Relaxed structures: KAcPb2Se4

In KAcPb2Se4, a fraction x of the Pb atoms was replaced by Sn. Every composition used one cell of 8 atoms with 2 of these sites, and the atoms and the lattice relaxed.

KAcPb2Se4 (I4/mmm), relaxed in HSE06 (our DFT code):
{"group": "I4/mmm", "cell": {"a": 6.277, "c": 12.648}, "sites": [["Ac", "2b", 0, 0, 0.5], ["K", "2a", 0, 0, 0], ["Pb", "4d", 0, 0.5, 0.25], ["Se", "4c", 0, 0.5, 0], ["Se", "4e", 0, 0, 0.2576]]}

KAcPb2Se4 (I4/mmm), relaxed in optB86b-vdW (VASP):
{"group": "I4/mmm", "cell": {"a": 6.252, "c": 12.57}, "sites": [["Ac", "2b", 0, 0, 0.5], ["K", "2a", 0, 0, 0], ["Pb", "4d", 0, 0.5, 0.25], ["Se", "4c", 0, 0.5, 0], ["Se", "4e", 0, 0, 0.2558]]}

KAcSnPbSe4 (I-4m2), unstable to distortion according to a learned potential, relaxed in PBEsol (our DFT code):
{"group": "I-4m2", "cell": {"a": 6.178, "c": 12.415}, "sites": [["Ac", "2b", 0, 0, 0.5], ["K", "2a", 0, 0, 0], ["Pb", "2d", 0, 0.5, 0.75], ["Se", "4e", 0, 0, 0.255], ["Se", "4f", 0, 0.5, 0.0043], ["Sn", "2c", 0, 0.5, 0.25]]}

KAcSnPbSe4 (I-4m2), unstable to distortion according to a learned potential, relaxed in r2SCAN (our DFT code):
{"group": "I-4m2", "cell": {"a": 6.254, "c": 12.573}, "sites": [["Ac", "2b", 0, 0, 0.5], ["K", "2a", 0, 0, 0], ["Pb", "2d", 0, 0.5, 0.75], ["Se", "4e", 0, 0, 0.2556], ["Se", "4f", 0, 0.5, 0.004], ["Sn", "2c", 0, 0.5, 0.25]]}

KAcSnPbSe4 (I-4m2), unstable to distortion according to a learned potential, relaxed in optB86b-vdW (VASP):
{"group": "I-4m2", "cell": {"a": 6.225, "c": 12.503}, "sites": [["Ac", "2b", 0, 0, 0.5], ["K", "2a", 0, 0, 0], ["Pb", "2d", 0, 0.5, 0.75], ["Se", "4e", 0, 0, 0.2549], ["Se", "4f", 0, 0.5, 0.0037], ["Sn", "2c", 0, 0.5, 0.25]]}

KAcSn2Se4 (I4/mmm), unstable to distortion according to a learned potential, relaxed in PBEsol (our DFT code):
{"group": "I4/mmm", "cell": {"a": 6.147, "c": 12.344}, "sites": [["Ac", "2b", 0, 0, 0.5], ["K", "2a", 0, 0, 0], ["Se", "4c", 0, 0.5, 0], ["Se", "4e", 0, 0, 0.254], ["Sn", "4d", 0, 0.5, 0.25]]}

KAcSn2Se4 (I4/mmm), unstable to distortion according to a learned potential, relaxed in r2SCAN (our DFT code):
{"group": "I4/mmm", "cell": {"a": 6.222, "c": 12.503}, "sites": [["Ac", "2b", 0, 0, 0.5], ["K", "2a", 0, 0, 0], ["Se", "4c", 0, 0.5, 0], ["Se", "4e", 0, 0, 0.2546], ["Sn", "4d", 0, 0.5, 0.25]]}
